Relaxed structures: SnZnSSe

Sheets with different numbers of (0001) layers were taken from layered SnZnSSe, stacked as in the bulk. Indices refer to the conventional cell of the ordered crystal (R3m). Each sheet stands free in vacuum, and its atoms and in-plane lattice relaxed.

A sheet of SnZnSSe (R3m), 3 layers, relaxed in rev-vdW-DF2 (VASP):
12
Lattice="3.9056 0 0 -1.9528 3.3823 0 0 0 33.4548" pbc="T T F"
S 1.953 1.127 6.423
Zn 0 0 6.743
Sn 0 0 9.743
Se 1.953 1.127 11.287
S 0 2.255 14.348
Zn 1.953 1.127 14.63
Sn 1.953 1.127 17.64
Se 0 2.255 19.184
S 0 0 22.253
Zn 0 2.255 22.534
Sn 0 2.255 25.559
Se 0 0 27.106
